Relaxed structures: SrIrZnGa

One point defect at a time was put into SrIrZnGa: Sr vacancy; Ir vacancy. The perfect cell has 32 atoms. Its lattice was held, and the atoms relaxed.

SrIrZnGa (R3m), relaxed in r2SCAN:
{"group": "R3m", "cell": {"a": 4.341, "c": 16.416}, "sites": [["Ga", "3a", 0, 0, 0.4706], ["Ir", "3a", 0, 0, 0.8093], ["Sr", "3a", 0, 0, 0.9993], ["Zn", "3a", 0, 0, 0.1885]]}

SrIrZnGa (R3m), relaxed in PBEsol:
{"group": "R3m", "cell": {"a": 4.322, "c": 16.185}, "sites": [["Ga", "3a", 0, 0, 0.4696], ["Ir", "3a", 0, 0, 0.8087], ["Sr", "3a", 0, 0, 0.9993], ["Zn", "3a", 0, 0, 0.1901]]}

SrIrZnGa (R3m), relaxed in r2SCAN+rVV10:
{"group": "R3m", "cell": {"a": 4.326, "c": 16.293}, "sites": [["Ga", "3a", 0, 0, 0.5295], ["Ir", "3a", 0, 0, 0.1911], ["Sr", "3a", 0, 0, 0.0008], ["Zn", "3a", 0, 0, 0.8109]]}

A neutral Sr vacancy in SrIrZnGa (R3m), 32-atom cell, relaxed in r2SCAN:
{"group": "R3m", "cell": {"a": 8.681, "c": 32.832}, "sites": [["Ga", "3a", 0, 0, 0.238], ["Ga", "3a", 0, 0, 0.7383], ["Ga", "9b", 0.0001, 0.5001, 0.235], ["Ga", "9b", 0.0003, 0.5002, 0.7363], ["Ir", "3a", 0, 0, 0.4038], ["Ir", "3a", 0, 0, 0.8985], ["Ir", "9b", 0.0001, 0.5, 0.9062], ["Ir", "9b", 0.0049, 0.5025, 0.4075], ["Sr", "3a", 0, 0, 0.5001], ["Sr", "9b", 0.1672, 0.3345, 0.8331], ["Sr", "9b", 0.1676, 0.3352, 0.3342], ["Zn", "3a", 0, 0, 0.0755], ["Zn", "3a", 0, 0, 0.5948], ["Zn", "9b", 0.0024, 0.5012, 0.0947], ["Zn", "9b", 0.0075, 0.5037, 0.5937]]}

A neutral Sr vacancy in SrIrZnGa (R3m), 32-atom cell, relaxed in PBEsol:
{"group": "R3m", "cell": {"a": 8.643, "c": 32.37}, "sites": [["Ga", "3a", 0, 0, 0.2381], ["Ga", "3a", 0, 0, 0.7375], ["Ga", "9b", 0.0003, 0.5001, 0.2344], ["Ga", "9b", 0.001, 0.5005, 0.7353], ["Ir", "3a", 0, 0, 0.4033], ["Ir", "3a", 0, 0, 0.898], ["Ir", "9b", 0.0001, 0.5001, 0.9059], ["Ir", "9b", 0.005, 0.5025, 0.407], ["Sr", "3a", 0, 0, 0.5], ["Sr", "9b", 0.1676, 0.3352, 0.8331], ["Sr", "9b", 0.1679, 0.3357, 0.3341], ["Zn", "3a", 0, 0, 0.0789], ["Zn", "3a", 0, 0, 0.5956], ["Zn", "9b", 0.0026, 0.5013, 0.0955], ["Zn", "9b", 0.0085, 0.5043, 0.5945]]}

A neutral Sr vacancy in SrIrZnGa (R3m), 32-atom cell, relaxed in r2SCAN+rVV10:
{"group": "R3m", "cell": {"a": 8.652, "c": 32.586}, "sites": [["Ga", "3a", 0, 0, 0.2586], ["Ga", "3a", 0, 0, 0.761], ["Ga", "9b", 0.0001, 0.5, 0.7646], ["Ga", "9b", 0.1672, 0.3343, 0.5954], ["Ir", "3a", 0, 0, 0.1013], ["Ir", "3a", 0, 0, 0.5952], ["Ir", "9b", 0.1667, 0.3335, 0.4267], ["Ir", "9b", 0.1677, 0.3353, 0.9266], ["Sr", "3a", 0, 0, 0.4992], ["Sr", "9b", 0.0027, 0.5014, 0.9985], ["Sr", "9b", 0.003, 0.5015, 0.5], ["Zn", "3a", 0, 0, 0.4041], ["Zn", "3a", 0, 0, 0.9451], ["Zn", "9b", 0.1673, 0.3347, 0.2377], ["Zn", "9b", 0.1708, 0.3416, 0.7387]]}

A neutral Ir vacancy in SrIrZnGa (R3m), 32-atom cell, relaxed in r2SCAN:
{"group": "R3m", "cell": {"a": 8.681, "c": 32.832}, "sites": [["Ga", "3a", 0, 0, 0.234], ["Ga", "3a", 0, 0, 0.7362], ["Ga", "9b", 0.1669, 0.3337, 0.0675], ["Ga", "9b", 0.1671, 0.3343, 0.5748], ["Ir", "3a", 0, 0, 0.4047], ["Ir", "9b", 0.0026, 0.5013, 0.9039], ["Ir", "9b", 0.1667, 0.3334, 0.7373], ["Sr", "3a", 0, 0, 0.5004], ["Sr", "3a", 0, 0, 0.9966], ["Sr", "9b", 0.1668, 0.3336, 0.3327], ["Sr", "9b", 0.1718, 0.3436, 0.8315], ["Zn", "3a", 0, 0, 0.0933], ["Zn", "3a", 0, 0, 0.5931], ["Zn", "9b", 0.0009, 0.5004, 0.0945], ["Zn", "9b", 0.0017, 0.5008, 0.5938]]}

A neutral Ir vacancy in SrIrZnGa (R3m), 32-atom cell, relaxed in PBEsol:
{"group": "R3m", "cell": {"a": 8.643, "c": 32.37}, "sites": [["Ga", "3a", 0, 0, 0.2336], ["Ga", "3a", 0, 0, 0.7358], ["Ga", "9b", 0.1669, 0.3338, 0.067], ["Ga", "9b", 0.1682, 0.3364, 0.5745], ["Ir", "3a", 0, 0, 0.4045], ["Ir", "9b", 0.002, 0.501, 0.9037], ["Ir", "9b", 0.1668, 0.3335, 0.737], ["Sr", "3a", 0, 0, 0.5005], ["Sr", "3a", 0, 0, 0.9968], ["Sr", "9b", 0.167, 0.334, 0.3326], ["Sr", "9b", 0.1714, 0.3428, 0.8315], ["Zn", "3a", 0, 0, 0.0939], ["Zn", "3a", 0, 0, 0.594], ["Zn", "9b", 0.0008, 0.5004, 0.095], ["Zn", "9b", 0.0012, 0.5006, 0.5945]]}

A neutral Ir vacancy in SrIrZnGa (R3m), 32-atom cell, relaxed in r2SCAN+rVV10:
{"group": "R3m", "cell": {"a": 8.652, "c": 32.586}, "sites": [["Ga", "3a", 0, 0, 0.2659], ["Ga", "3a", 0, 0, 0.7639], ["Ga", "9b", 0.0004, 0.5002, 0.766], ["Ga", "9b", 0.0021, 0.501, 0.2585], ["Ir", "3a", 0, 0, 0.0955], ["Ir", "9b", 0.0001, 0.5001, 0.0962], ["Ir", "9b", 0.1678, 0.3357, 0.9296], ["Sr", "3a", 0, 0, 0.5036], ["Sr", "3a", 0, 0, 0.9996], ["Sr", "9b", 0.0004, 0.5002, 0.5007], ["Sr", "9b", 0.0097, 0.5048, 0.0018], ["Zn", "3a", 0, 0, 0.4065], ["Zn", "3a", 0, 0, 0.9066], ["Zn", "9b", 0.1671, 0.3342, 0.7386], ["Zn", "9b", 0.1676, 0.3352, 0.2393]]}
